Li2SeO3 (Cc)

This crystal was built from Li2TeO3 (Cc; itself made from Ag2TeS3 by substitution) by replacing Te by Se.

The geometry is from LDA (VASP, 520 eV cutoff) under symmetry constraints. Single-point runs followed with the hybrid HSE06@PBE (GPAW) and r2SCAN (VASP). Values from the machine-learned potential MACE-MPA-0 follow a separate relaxation.

Computing times, on virtual CPUs of a shared server
Method | k-points | One run
LDA (VASP) | 6×6×5 | not given
r2SCAN (VASP) | 6×6×5 | not given
HSE06@PBE (GPAW) | 4×4×3 | 4.1 min on 4 CPUs
MACE-MPA-0 | n/a | under 1 s on 1 CPU
One run is the wall time to compute the 12-atom cell from scratch, at fixed geometry with those k-points, plus any analysis of its bands, orbitals and charges, which differs between methods.

The crystal is monoclinic, Cc (No. 9), with a = 5.240 Å, b = 8.943 Å, c = 5.973 Å, β = 112.4°. Its sites are Li 4a (0.358, 0.546, 0.410), 4a (0.385, 0.218, 0.431); O 4a (0.217, 0.609, 0.056), 4a (0.240, 0.024, 0.470), 4a (0.294, 0.268, 0.089); Se 4a (0.366, 0.138, 0.904). Li has 4 O at 1.90 to 2.07 Å; Se has 3 O at 1.70 to 1.75 Å.

At 0 K, LDA finds no imaginary vibration at the zone centre.

Band gap (eV): LDA gives 3.57, HSE06@PBE gives 5.01, r2SCAN gives 4.08
Formation energy (eV/atom): LDA gives −1.823, MACE-MPA-0 gives −1.665
Volume per atom (Å³): LDA gives 10.78, MACE-MPA-0 gives 12.12
Mean static permittivity: LDA gives 7.7
Bulk modulus (GPa): LDA gives 60, MACE-MPA-0 gives 51
Harmonic-mean electron mass (m_e): LDA gives 1.082
Long-wavelength refractive index: LDA gives 1.85
Shear modulus (GPa): LDA gives 29, MACE-MPA-0 gives 27
Debye temperature from elasticity (K): LDA gives 429, MACE-MPA-0 gives 422

In LDA the gap is indirect; the valence edge is mainly O p; the conduction edge is mainly Se p and O p.